Monoclinic Fe2Co3Ni from first principles

Fe2Co3Ni was modelled from Fe2Pd3Ni (C2/m) by replacing Pd by Co.

Method
Our DFT code relaxed the cell in PBEsol, with our DFT code's soft PAW datasets, plane waves to 420 eV, Gaussian smearing of 0.1 eV. A copy was also relaxed with the machine-learned potential PET-OMat-S and SOGGA11 (VASP).

Computing times, on virtual CPUs of a shared AMD EPYC server
Method | k-points | One run
PBEsol (our DFT code) | 11×11×8 | 2.6 min on 1 CPU
SOGGA11 (VASP) | 11×11×8 | not given
PET-OMat-S | n/a | under 1 s on 1 CPU
PBEsol+DMFT (w2dynamics) | 10×10×8 | not given
One run is the wall time to compute the 6-atom cell from scratch, at fixed geometry with those k-points, plus any analysis of its bands, orbitals and charges, which differs between methods. DMFT's k-points and times are for primitive cells, which can have fewer atoms, and one run covers its bands and all the iterations of its loop.

SOGGA11 is a GGA of the Minnesota family, which keeps the gradient expansion to second order and was otherwise fitted to molecules. The density of states is a broadened average over interpolated bands, and can be 20% or more from the value at the Fermi level itself. Bulk Fe2Co3Ni was computed with parallel spins. At its relaxed geometry under PBEsol, one antiparallel start ends about 65 meV per magnetic atom higher, and no other order was tried.

Structure
The crystal is monoclinic (C2/m). Its primitive cell in extended XYZ format, in Å:
6
Lattice="3.8642 -1.7627 -0.016 3.8642 1.7627 -0.016 -1.376 0 4.7189" pbc="T T T"
Fe 1.703 0 3.164
Fe 4.649 0 1.523
Ni 0 0 0
Co -0.688 0 2.359
Co 2.316 0 0.768
Co 4.037 0 3.918

Properties
Formation energy (eV/atom): PBEsol gives 0.015, PET-OMat-S gives 0.007, SOGGA11 gives 0.005
Spin moment per atom (μB): PBEsol gives 1.75, SOGGA11 gives 1.79
Volume per atom (Å³): PBEsol gives 10.70, PET-OMat-S gives 11.15, SOGGA11 gives 11.88
Bulk modulus (GPa): PBEsol gives 224, PET-OMat-S gives 181
Density of states at E_F (states/eV per atom): PBEsol gives 0.89, SOGGA11 gives 1.02

It has no band gap in PBEsol, and the states at the Fermi level are mainly Co d and Fe d. The hybrid HSE06 in our DFT code has no result, as it relaxes the parent to another structure. Dynamical mean-field theory (PBEsol+DMFT in w2dynamics; U = 7.3 eV and J = 0.88 eV on Co d; U = 6.6 eV and J = 0.82 eV on Fe d; U = 8.5 eV and J = 0.93 eV on Ni d) describes the paramagnet at 600 K. Such results depend on U and J. The paramagnet is a bad metal, in which d electrons of Fe scatter too strongly to form quasiparticles, so it has no mass enhancement. It has unscreened d moments of up to 1.8 μB.

Stability
At 0 K, PBEsol finds no imaginary vibration at the zone centre.